Relaxed structures: MgZn4O5

In MgZn4O5, every O atom was replaced by S or Se. Each began in the structure of MgZn4O5, and the atoms and the lattice relaxed within its symmetry.

MgZn4O5 (R3m), relaxed in r2SCAN:
{"group": "R3m", "cell": {"a": 3.223, "c": 39.362}, "sites": [["Mg", "3a", 0, 0, 0.0005], ["O", "3a", 0, 0, 0.1499], ["O", "3a", 0, 0, 0.3496], ["O", "3a", 0, 0, 0.55], ["O", "3a", 0, 0, 0.7499], ["O", "3a", 0, 0, 0.9504], ["Zn", "3a", 0, 0, 0.2], ["Zn", "3a", 0, 0, 0.3997], ["Zn", "3a", 0, 0, 0.6], ["Zn", "3a", 0, 0, 0.8]]}

MgZn4O5 (R3m), relaxed in PBEsol+D4:
{"group": "R3m", "cell": {"a": 3.209, "c": 39.152}, "sites": [["Mg", "3a", 0, 0, 0.0006], ["O", "3a", 0, 0, 0.1499], ["O", "3a", 0, 0, 0.3497], ["O", "3a", 0, 0, 0.5499], ["O", "3a", 0, 0, 0.7499], ["O", "3a", 0, 0, 0.9503], ["Zn", "3a", 0, 0, 0.2], ["Zn", "3a", 0, 0, 0.3998], ["Zn", "3a", 0, 0, 0.5999], ["Zn", "3a", 0, 0, 0.8]]}

MgZn4O5 (R3m), relaxed in r2SCAN+D4:
{"group": "R3m", "cell": {"a": 3.214, "c": 39.251}, "sites": [["Mg", "3a", 0, 0, 0.9995], ["O", "3a", 0, 0, 0.0495], ["O", "3a", 0, 0, 0.2501], ["O", "3a", 0, 0, 0.4501], ["O", "3a", 0, 0, 0.6504], ["O", "3a", 0, 0, 0.8501], ["Zn", "3a", 0, 0, 0.2], ["Zn", "3a", 0, 0, 0.4], ["Zn", "3a", 0, 0, 0.6003], ["Zn", "3a", 0, 0, 0.8]]}

MgZn4S5 (R3m), relaxed in r2SCAN:
{"group": "R3m", "cell": {"a": 3.846, "c": 47.225}, "sites": [["Mg", "3a", 0, 0, 0.0001], ["S", "3a", 0, 0, 0.052], ["S", "3a", 0, 0, 0.2488], ["S", "3a", 0, 0, 0.4512], ["S", "3a", 0, 0, 0.6477], ["S", "3a", 0, 0, 0.85], ["Zn", "3a", 0, 0, 0.1994], ["Zn", "3a", 0, 0, 0.4018], ["Zn", "3a", 0, 0, 0.5983], ["Zn", "3a", 0, 0, 0.8006]]}

MgZn4S5 (R3m), relaxed in PBEsol+D4:
{"group": "R3m", "cell": {"a": 3.8, "c": 46.742}, "sites": [["Mg", "3a", 0, 0, 0.0003], ["S", "3a", 0, 0, 0.0524], ["S", "3a", 0, 0, 0.2487], ["S", "3a", 0, 0, 0.4513], ["S", "3a", 0, 0, 0.6474], ["S", "3a", 0, 0, 0.85], ["Zn", "3a", 0, 0, 0.1993], ["Zn", "3a", 0, 0, 0.402], ["Zn", "3a", 0, 0, 0.5981], ["Zn", "3a", 0, 0, 0.8006]]}

MgZn4Se5 (R3m), relaxed in r2SCAN:
{"group": "R3m", "cell": {"a": 4.042, "c": 49.651}, "sites": [["Mg", "3a", 0, 0, 0.0001], ["Se", "3a", 0, 0, 0.0521], ["Se", "3a", 0, 0, 0.2488], ["Se", "3a", 0, 0, 0.4512], ["Se", "3a", 0, 0, 0.6477], ["Se", "3a", 0, 0, 0.85], ["Zn", "3a", 0, 0, 0.1994], ["Zn", "3a", 0, 0, 0.4018], ["Zn", "3a", 0, 0, 0.5983], ["Zn", "3a", 0, 0, 0.8006]]}

MgZn4Se5 (R3m), relaxed in PBEsol+D4:
{"group": "R3m", "cell": {"a": 3.994, "c": 49.153}, "sites": [["Mg", "3a", 0, 0, 0.0003], ["Se", "3a", 0, 0, 0.0524], ["Se", "3a", 0, 0, 0.2487], ["Se", "3a", 0, 0, 0.4513], ["Se", "3a", 0, 0, 0.6473], ["Se", "3a", 0, 0, 0.85], ["Zn", "3a", 0, 0, 0.1993], ["Zn", "3a", 0, 0, 0.402], ["Zn", "3a", 0, 0, 0.598], ["Zn", "3a", 0, 0, 0.8006]]}

MgZn4Se5 (R3m), relaxed in r2SCAN+D4:
{"group": "R3m", "cell": {"a": 4.026, "c": 49.473}, "sites": [["Mg", "3a", 0, 0, 0.0001], ["Se", "3a", 0, 0, 0.0521], ["Se", "3a", 0, 0, 0.2488], ["Se", "3a", 0, 0, 0.4512], ["Se", "3a", 0, 0, 0.6477], ["Se", "3a", 0, 0, 0.85], ["Zn", "3a", 0, 0, 0.1994], ["Zn", "3a", 0, 0, 0.4018], ["Zn", "3a", 0, 0, 0.5983], ["Zn", "3a", 0, 0, 0.8006]]}
